Computed properties of VNbGe4 (C2/m)

VNbGe4 was modelled from VMoGe4 (C2/m) by replacing Mo by Nb.

Method
Structure relaxed by r2SCAN in a DFT program. Relaxed separately: the hybrid HSE06, PBEsol and the machine-learned potential PET-OMAD-S.

Computing times, on virtual CPUs of a shared AMD EPYC server
Method | k-points | One run
r2SCAN | 12×12×6 | 88 s on 1 CPU
PBEsol | 12×12×6 | 64 s on 1 CPU
r2SCAN+SOC | 12×12×6 | 96 s on 2 CPUs
HSE06 | 10×10×5 | 48 s on 6 CPUs
PET-OMAD-S | n/a | under 1 s on 1 CPU
One run is the wall time to compute the 6-atom cell from scratch, at fixed geometry with those k-points, plus any analysis of its bands, orbitals and charges, which differs between methods.

HSE06 tends to make a metal's bands too wide and its moments too large, so a GGA is often nearer to measurement. The density of states is a broadened average over interpolated bands, and can be 20% or more from the value at the Fermi level itself.

Properties
Property | r2SCAN | HSE06 | PBEsol | PET-OMAD-S
Formation energy (eV/atom) | −0.150 | −0.214 | −0.288 | −0.278
Volume per atom (Å³) | 15.41 | 15.20 | 15.16 | 15.16
Bulk modulus (GPa) | n/a | n/a | 151 | 139
Density of states at E_F (states/eV per atom) | 0.36 | 0.30 | 0.37 | n/a
Shear modulus (GPa) | n/a | n/a | 117 | 96
Debye temperature from elasticity (K) | n/a | n/a | 511 | 463
Highest phonon at Γ (cm⁻¹) | 251 | 263 | 253 | 254

It has no band gap in r2SCAN, and the states at the Fermi level are mainly V d, Nb d and Ge p. It has none in HSE06 either.

Stability
At 0 K, r2SCAN finds no imaginary vibration at the zone centre.

Structure
{"space_group": "C2/m (No. 12)", "abc_angstrom": [8.995, 3.328, 6.648], "angles": [90, 111.64, 90], "sites": [["V", "2a", 0, 0, 0], ["Ge", "4i", 0.3388, 0, 0.1607], ["Ge", "4i", 0.6621, 0, 0.3216], ["Nb", "2c", 0, 0, 0.5]]}